Relaxed structures: K4Ta3NbO12

One point defect at a time was put into K4Ta3NbO12: O vacancy (next to 1 Nb and 1 Ta); K vacancy; Nb-on-Ta antisite. The perfect cell has 40 atoms. Its lattice was held, and the atoms relaxed.

K4Ta3NbO12 (Im-3m), relaxed in SCAN+rVV10 (VASP):
{"group": "Im-3m", "cell": {"a": 7.96}, "sites": [["K", "8c", 0.25, 0.25, 0.25], ["Nb", "2a", 0, 0, 0], ["O", "12d", 0, 0.25, 0.5], ["O", "12e", 0, 0, 0.2501], ["Ta", "6b", 0, 0, 0.5]]}

A neutral O vacancy (next to 1 Nb and 1 Ta) in K4Ta3NbO12 (Im-3m), 40-atom cell, spin-polarized, relaxed in r2SCAN (our DFT code):
{"group": "P4mm", "cell": {"a": 7.984, "c": 7.984}, "sites": [["K", "4d", 0.2533, 0.2533, 0.75], ["K", "4d", 0.2541, 0.2541, 0.2505], ["Nb", "1a", 0, 0, 0.9945], ["Nb", "1b", 0.5, 0.5, 0.5005], ["O", "1a", 0, 0, 0.7482], ["O", "1b", 0.5, 0.5, 0.2493], ["O", "1b", 0.5, 0.5, 0.7507], ["O", "2c", 0, 0.5, 0.2498], ["O", "2c", 0, 0.5, 0.7498], ["O", "4e", 0, 0.2465, 0.4924], ["O", "4e", 0, 0.2472, 0.0067], ["O", "4f", 0.2486, 0.5, 0.5003], ["O", "4f", 0.2493, 0.5, 0.9996], ["Ta", "1a", 0, 0, 0.51], ["Ta", "1b", 0.5, 0.5, 0.0001], ["Ta", "2c", 0, 0.5, 0.0013], ["Ta", "2c", 0, 0.5, 0.4985]]}

A neutral O vacancy (next to 1 Nb and 1 Ta) in K4Ta3NbO12 (Im-3m), 40-atom cell, spin-polarized, relaxed in PBEsol (our DFT code):
{"group": "P4mm", "cell": {"a": 7.971, "c": 7.971}, "sites": [["K", "4d", 0.2545, 0.2545, 0.7501], ["K", "4d", 0.2551, 0.2551, 0.2503], ["Nb", "1a", 0, 0, 0.9913], ["Nb", "1b", 0.5, 0.5, 0.5003], ["O", "1a", 0, 0, 0.7491], ["O", "1b", 0.5, 0.5, 0.2496], ["O", "1b", 0.5, 0.5, 0.7504], ["O", "2c", 0, 0.5, 0.2499], ["O", "2c", 0, 0.5, 0.7498], ["O", "4e", 0, 0.246, 0.4918], ["O", "4e", 0, 0.2465, 0.0075], ["O", "4f", 0.2488, 0.5, 0.5004], ["O", "4f", 0.2493, 0.5, 0.9997], ["Ta", "1a", 0, 0, 0.5112], ["Ta", "1b", 0.5, 0.5, 0], ["Ta", "2c", 0, 0.5, 0.0015], ["Ta", "2c", 0, 0.5, 0.4985]]}

A neutral O vacancy (next to 1 Nb and 1 Ta) in K4Ta3NbO12 (Im-3m), 40-atom cell, spin-polarized, relaxed in r2SCAN+rVV10 (our DFT code):
{"group": "P4mm", "cell": {"a": 7.966, "c": 7.966}, "sites": [["K", "4d", 0.2531, 0.2531, 0.75], ["K", "4d", 0.2542, 0.2542, 0.2505], ["Nb", "1a", 0, 0, 0.9949], ["Nb", "1b", 0.5, 0.5, 0.5005], ["O", "1a", 0, 0, 0.7483], ["O", "1b", 0.5, 0.5, 0.2493], ["O", "1b", 0.5, 0.5, 0.7506], ["O", "2c", 0, 0.5, 0.2498], ["O", "2c", 0, 0.5, 0.7498], ["O", "4e", 0, 0.2466, 0.4921], ["O", "4e", 0, 0.2472, 0.007], ["O", "4f", 0.2487, 0.5, 0.5004], ["O", "4f", 0.2493, 0.5, 0.9995], ["Ta", "1a", 0, 0, 0.5095], ["Ta", "1b", 0.5, 0.5, 0], ["Ta", "2c", 0, 0.5, 0.0013], ["Ta", "2c", 0, 0.5, 0.4985]]}

A neutral O vacancy (next to 1 Nb and 1 Ta) in K4Ta3NbO12 (Im-3m), 40-atom cell, spin-polarized, relaxed in SCAN+rVV10 (VASP):
{"group": "P4mm", "cell": {"a": 7.96, "c": 7.96}, "sites": [["K", "4d", 0.253, 0.253, 0.7499], ["K", "4d", 0.2541, 0.2541, 0.2505], ["Nb", "1a", 0, 0, 0.9948], ["Nb", "1b", 0.5, 0.5, 0.5006], ["O", "1a", 0, 0, 0.7484], ["O", "1b", 0.5, 0.5, 0.2494], ["O", "1b", 0.5, 0.5, 0.7504], ["O", "2c", 0, 0.5, 0.2498], ["O", "2c", 0, 0.5, 0.7498], ["O", "4e", 0, 0.2467, 0.4924], ["O", "4e", 0, 0.2472, 0.0068], ["O", "4f", 0.2488, 0.5, 0.5004], ["O", "4f", 0.2494, 0.5, 0.9994], ["Ta", "1a", 0, 0, 0.5096], ["Ta", "1b", 0.5, 0.5, 0.0001], ["Ta", "2c", 0, 0.5, 0.0012], ["Ta", "2c", 0, 0.5, 0.4986]]}

A neutral K vacancy in K4Ta3NbO12 (Im-3m), 40-atom cell, relaxed in r2SCAN (our DFT code):
{"group": "R-3m", "cell": {"a": 11.291, "c": 13.828}, "sites": [["K", "3b", 0, 0, 0.5], ["K", "9d", 0, 0.5, 0.5], ["K", "9e", 0, 0.5, 0], ["Nb", "6c", 0, 0, 0.2401], ["O", "18f", 0, 0.2513, 0], ["O", "18g", 0, 0.2511, 0.5], ["O", "18h", 0.0838, 0.1676, 0.6653], ["O", "18h", 0.084, 0.168, 0.1693], ["Ta", "18h", 0.0025, 0.5013, 0.253]]}

A neutral K vacancy in K4Ta3NbO12 (Im-3m), 40-atom cell, relaxed in PBEsol (our DFT code):
{"group": "R-3m", "cell": {"a": 11.273, "c": 13.807}, "sites": [["K", "3b", 0, 0, 0.5], ["K", "9d", 0, 0.5, 0.5], ["K", "9e", 0, 0.5, 0], ["Nb", "6c", 0, 0, 0.2419], ["O", "18f", 0, 0.2515, 0], ["O", "18g", 0, 0.2509, 0.5], ["O", "18h", 0.0834, 0.1669, 0.6656], ["O", "18h", 0.0841, 0.1682, 0.1693], ["Ta", "18h", 0.0018, 0.5009, 0.2525]]}

A neutral K vacancy in K4Ta3NbO12 (Im-3m), 40-atom cell, relaxed in r2SCAN+rVV10 (our DFT code):
{"group": "R-3m", "cell": {"a": 11.265, "c": 13.797}, "sites": [["K", "3b", 0, 0, 0.5], ["K", "9d", 0, 0.5, 0.5], ["K", "9e", 0, 0.5, 0], ["Nb", "6c", 0, 0, 0.2413], ["O", "18f", 0, 0.2515, 0], ["O", "18g", 0, 0.2509, 0.5], ["O", "18h", 0.0836, 0.1672, 0.6655], ["O", "18h", 0.0842, 0.1683, 0.1692], ["Ta", "18h", 0.0019, 0.501, 0.2526]]}

A neutral K vacancy in K4Ta3NbO12 (Im-3m), 40-atom cell, relaxed in SCAN+rVV10 (VASP):
{"group": "R-3m", "cell": {"a": 11.257, "c": 13.787}, "sites": [["K", "3b", 0, 0, 0.5], ["K", "9d", 0, 0.5, 0.5], ["K", "9e", 0, 0.5, 0], ["Nb", "6c", 0, 0, 0.2408], ["O", "18f", 0, 0.2508, 0], ["O", "18g", 0, 0.2515, 0.5], ["O", "18h", 0.0838, 0.1676, 0.6647], ["O", "18h", 0.084, 0.168, 0.1701], ["Ta", "18h", 0.0022, 0.5011, 0.2528]]}

A neutral Nb-on-Ta antisite in K4Ta3NbO12 (Im-3m), 40-atom cell, relaxed in r2SCAN (our DFT code):
{"group": "P4/mmm", "cell": {"a": 7.984, "c": 7.984}, "sites": [["K", "8r", 0.2498, 0.2498, 0.2502], ["Nb", "1a", 0, 0, 0], ["Nb", "1b", 0, 0, 0.5], ["Nb", "1d", 0.5, 0.5, 0.5], ["O", "2g", 0, 0, 0.25], ["O", "2h", 0.5, 0.5, 0.2498], ["O", "4i", 0, 0.5, 0.25], ["O", "4l", 0, 0.2502, 0], ["O", "4m", 0, 0.2502, 0.5], ["O", "4n", 0.25, 0.5, 0], ["O", "4o", 0.2498, 0.5, 0.5], ["Ta", "1c", 0.5, 0.5, 0], ["Ta", "2e", 0, 0.5, 0.5], ["Ta", "2f", 0, 0.5, 0]]}

A neutral Nb-on-Ta antisite in K4Ta3NbO12 (Im-3m), 40-atom cell, relaxed in PBEsol (our DFT code):
{"group": "P4/mmm", "cell": {"a": 7.971, "c": 7.971}, "sites": [["K", "8r", 0.2497, 0.2497, 0.2503], ["Nb", "1a", 0, 0, 0], ["Nb", "1b", 0, 0, 0.5], ["Nb", "1d", 0.5, 0.5, 0.5], ["O", "2g", 0, 0, 0.25], ["O", "2h", 0.5, 0.5, 0.25], ["O", "4i", 0, 0.5, 0.25], ["O", "4l", 0, 0.25, 0], ["O", "4m", 0, 0.25, 0.5], ["O", "4n", 0.25, 0.5, 0], ["O", "4o", 0.25, 0.5, 0.5], ["Ta", "1c", 0.5, 0.5, 0], ["Ta", "2e", 0, 0.5, 0.5], ["Ta", "2f", 0, 0.5, 0]]}

A neutral Nb-on-Ta antisite in K4Ta3NbO12 (Im-3m), 40-atom cell, relaxed in r2SCAN+rVV10 (our DFT code):
{"group": "P4/mmm", "cell": {"a": 7.966, "c": 7.966}, "sites": [["K", "8r", 0.2498, 0.2498, 0.2502], ["Nb", "1a", 0, 0, 0], ["Nb", "1b", 0, 0, 0.5], ["Nb", "1d", 0.5, 0.5, 0.5], ["O", "2g", 0, 0, 0.25], ["O", "2h", 0.5, 0.5, 0.2498], ["O", "4i", 0, 0.5, 0.25], ["O", "4l", 0, 0.2502, 0], ["O", "4m", 0, 0.2502, 0.5], ["O", "4n", 0.25, 0.5, 0], ["O", "4o", 0.2498, 0.5, 0.5], ["Ta", "1c", 0.5, 0.5, 0], ["Ta", "2e", 0, 0.5, 0.5], ["Ta", "2f", 0, 0.5, 0]]}

A neutral Nb-on-Ta antisite in K4Ta3NbO12 (Im-3m), 40-atom cell, relaxed in SCAN+rVV10 (VASP):
{"group": "P4/mmm", "cell": {"a": 7.96, "c": 7.96}, "sites": [["K", "8r", 0.2498, 0.2498, 0.2502], ["Nb", "1a", 0, 0, 0], ["Nb", "1b", 0, 0, 0.5], ["Nb", "1d", 0.5, 0.5, 0.5], ["O", "2g", 0, 0, 0.25], ["O", "2h", 0.5, 0.5, 0.2499], ["O", "4i", 0, 0.5, 0.25], ["O", "4l", 0, 0.2501, 0], ["O", "4m", 0, 0.2501, 0.5], ["O", "4n", 0.25, 0.5, 0], ["O", "4o", 0.2498, 0.5, 0.5], ["Ta", "1c", 0.5, 0.5, 0], ["Ta", "2e", 0, 0.5, 0.5], ["Ta", "2f", 0, 0.5, 0]]}
